Relaxed structures: ZnO

Biaxial strain was applied to ZnO in the (10-10) plane. Positive strain is tensile. The atoms and the rest of the lattice relaxed, so that the only stress is the imposed one.

ZnO (R3m), relaxed in HSE06 (VASP):
{"group": "R3m", "cell": {"a": 3.248, "c": 31.605}, "sites": [["O", "3a", 0, 0, 0.3539], ["O", "3a", 0, 0, 0.5205], ["O", "3a", 0, 0, 0.7706], ["O", "3a", 0, 0, 0.9371], ["Zn", "3a", 0, 0, 0], ["Zn", "3a", 0, 0, 0.4169], ["Zn", "3a", 0, 0, 0.5833], ["Zn", "3a", 0, 0, 0.8334]]}

ZnO (R3m), relaxed in PBEsol (VASP):
{"group": "R3m", "cell": {"a": 3.23, "c": 31.475}, "sites": [["O", "3a", 0, 0, 0.0629], ["O", "3a", 0, 0, 0.2294], ["O", "3a", 0, 0, 0.4794], ["O", "3a", 0, 0, 0.6461], ["Zn", "3a", 0, 0, 0.1666], ["Zn", "3a", 0, 0, 0.4167], ["Zn", "3a", 0, 0, 0.5832], ["Zn", "3a", 0, 0, 0]]}

ZnO (R3m), -1% biaxial strain in the (10-10) plane, relaxed in HSE06 (VASP):
{"group": "Cm", "cell": {"a": 5.686, "b": 3.216, "c": 10.612, "beta": 100.66}, "sites": [["O", "2a", 0.0232, 0.5, 0.5608], ["O", "2a", 0.2656, 0.5, 0.3113], ["O", "2a", 0.3521, 0, 0.061], ["O", "2a", 0.4385, 0.5, 0.8105], ["Zn", "2a", 0.0012, 0, 0.0008], ["Zn", "2a", 0.0878, 0.5, 0.7505], ["Zn", "2a", 0.3325, 0.5, 0.501], ["Zn", "2a", 0.4147, 0, 0.2513]]}

ZnO (R3m), -1% biaxial strain in the (10-10) plane, relaxed in PBEsol (VASP):
{"group": "Cm", "cell": {"a": 5.659, "b": 3.198, "c": 10.569, "beta": 100.66}, "sites": [["O", "2a", 0.062, 0, 0.1893], ["O", "2a", 0.1482, 0.5, 0.939], ["O", "2a", 0.2341, 0, 0.6888], ["O", "2a", 0.4764, 0, 0.439], ["Zn", "2a", 0.0847, 0.5, 0.749], ["Zn", "2a", 0.1675, 0, 0.4992], ["Zn", "2a", 0.4126, 0, 0.2494], ["Zn", "2a", 0.4989, 0.5, 0.9992]]}

ZnO (R3m), -1% biaxial strain in the (10-10) plane, relaxed in r2SCAN (VASP):
{"group": "Cm", "cell": {"a": 5.665, "b": 3.2, "c": 10.575, "beta": 100.66}, "sites": [["O", "2a", 0.0601, 0, 0.1893], ["O", "2a", 0.1478, 0.5, 0.939], ["O", "2a", 0.2352, 0, 0.6887], ["O", "2a", 0.4778, 0, 0.439], ["Zn", "2a", 0.0857, 0.5, 0.749], ["Zn", "2a", 0.169, 0, 0.4992], ["Zn", "2a", 0.4102, 0, 0.2494], ["Zn", "2a", 0.4985, 0.5, 0.9993]]}

ZnO (R3m), -2% biaxial strain in the (10-10) plane, relaxed in HSE06 (VASP):
{"group": "Cm", "cell": {"a": 5.747, "b": 3.183, "c": 10.524, "beta": 101.22}, "sites": [["O", "2a", 0.0255, 0.5, 0.5601], ["O", "2a", 0.261, 0.5, 0.3106], ["O", "2a", 0.3504, 0, 0.0603], ["O", "2a", 0.4397, 0.5, 0.8098], ["Zn", "2a", 0.0025, 0, 0.0015], ["Zn", "2a", 0.0921, 0.5, 0.7511], ["Zn", "2a", 0.3313, 0.5, 0.5017], ["Zn", "2a", 0.4133, 0, 0.252]]}

ZnO (R3m), -2% biaxial strain in the (10-10) plane, relaxed in PBEsol (VASP):
{"group": "Cm", "cell": {"a": 5.725, "b": 3.166, "c": 10.482, "beta": 101.25}, "sites": [["O", "2a", 0.0604, 0, 0.19], ["O", "2a", 0.1499, 0.5, 0.9398], ["O", "2a", 0.2396, 0, 0.6895], ["O", "2a", 0.4739, 0, 0.4398], ["Zn", "2a", 0.0869, 0.5, 0.7483], ["Zn", "2a", 0.1688, 0, 0.4984], ["Zn", "2a", 0.4075, 0, 0.2486], ["Zn", "2a", 0.4973, 0.5, 0.9985]]}

ZnO (R3m), -2% biaxial strain in the (10-10) plane, relaxed in r2SCAN (VASP):
{"group": "Cm", "cell": {"a": 5.731, "b": 3.168, "c": 10.49, "beta": 101.28}, "sites": [["O", "2a", 0.0264, 0.5, 0.5601], ["O", "2a", 0.2599, 0.5, 0.3105], ["O", "2a", 0.349, 0, 0.0601], ["O", "2a", 0.441, 0.5, 0.81], ["Zn", "2a", 0.0014, 0, 0.0017], ["Zn", "2a", 0.0939, 0.5, 0.7512], ["Zn", "2a", 0.3317, 0.5, 0.5018], ["Zn", "2a", 0.4124, 0, 0.2517]]}

ZnO (R3m), -3% biaxial strain in the (10-10) plane, relaxed in HSE06 (VASP):
{"group": "Cm", "cell": {"a": 5.809, "b": 3.151, "c": 10.437, "beta": 101.77}, "sites": [["O", "2a", 0.0274, 0.5, 0.5593], ["O", "2a", 0.2563, 0.5, 0.3099], ["O", "2a", 0.349, 0, 0.0596], ["O", "2a", 0.4408, 0.5, 0.809], ["Zn", "2a", 0.0042, 0, 0.0022], ["Zn", "2a", 0.0963, 0.5, 0.7519], ["Zn", "2a", 0.3299, 0.5, 0.5024], ["Zn", "2a", 0.4117, 0, 0.2528]]}

ZnO (R3m), -3% biaxial strain in the (10-10) plane, relaxed in PBEsol (VASP):
{"group": "Cm", "cell": {"a": 5.791, "b": 3.133, "c": 10.395, "beta": 101.82}, "sites": [["O", "2a", 0.0593, 0, 0.1909], ["O", "2a", 0.1515, 0.5, 0.9406], ["O", "2a", 0.2446, 0, 0.6903], ["O", "2a", 0.4718, 0, 0.4406], ["Zn", "2a", 0.0885, 0.5, 0.7475], ["Zn", "2a", 0.1702, 0, 0.4976], ["Zn", "2a", 0.403, 0, 0.2478], ["Zn", "2a", 0.4955, 0.5, 0.9977]]}

ZnO (R3m), -3% biaxial strain in the (10-10) plane, relaxed in r2SCAN (VASP):
{"group": "Cm", "cell": {"a": 5.798, "b": 3.136, "c": 10.403, "beta": 101.86}, "sites": [["O", "2a", 0.0275, 0.5, 0.5593], ["O", "2a", 0.2557, 0.5, 0.3096], ["O", "2a", 0.3492, 0, 0.0593], ["O", "2a", 0.4404, 0.5, 0.809], ["Zn", "2a", 0.0053, 0, 0.0025], ["Zn", "2a", 0.0966, 0.5, 0.7522], ["Zn", "2a", 0.3291, 0.5, 0.5025], ["Zn", "2a", 0.4118, 0, 0.2527]]}

ZnO (R3m), -3% biaxial strain in the (10-10) plane, other dimensions held, relaxed in HSE06 (VASP):
{"group": "Cm", "cell": {"a": 5.626, "b": 3.151, "c": 10.39, "beta": 100.4}, "sites": [["O", "2a", 0.0613, 0, 0.1898], ["O", "2a", 0.1495, 0.5, 0.9394], ["O", "2a", 0.2378, 0, 0.6892], ["O", "2a", 0.4759, 0, 0.4396], ["Zn", "2a", 0.0857, 0.5, 0.7484], ["Zn", "2a", 0.1674, 0, 0.4986], ["Zn", "2a", 0.4092, 0, 0.249], ["Zn", "2a", 0.4976, 0.5, 0.9988]]}

ZnO (R3m), -3% biaxial strain in the (10-10) plane, other dimensions held, relaxed in PBEsol (VASP):
{"group": "Cm", "cell": {"a": 5.595, "b": 3.133, "c": 10.346, "beta": 100.38}, "sites": [["O", "2a", 0.0616, 0, 0.1896], ["O", "2a", 0.1498, 0.5, 0.9395], ["O", "2a", 0.2376, 0, 0.6892], ["O", "2a", 0.4757, 0, 0.4393], ["Zn", "2a", 0.0853, 0.5, 0.7488], ["Zn", "2a", 0.1675, 0, 0.4989], ["Zn", "2a", 0.4092, 0, 0.2489], ["Zn", "2a", 0.4976, 0.5, 0.9988]]}

ZnO (R3m), -3% biaxial strain in the (10-10) plane, other dimensions held, relaxed in r2SCAN (VASP):
{"group": "Cm", "cell": {"a": 5.599, "b": 3.136, "c": 10.353, "beta": 100.39}, "sites": [["O", "2a", 0.0609, 0, 0.1897], ["O", "2a", 0.1491, 0.5, 0.9395], ["O", "2a", 0.2383, 0, 0.6893], ["O", "2a", 0.4764, 0, 0.4394], ["Zn", "2a", 0.0859, 0.5, 0.7486], ["Zn", "2a", 0.1681, 0, 0.4988], ["Zn", "2a", 0.4086, 0, 0.2489], ["Zn", "2a", 0.497, 0.5, 0.9987]]}
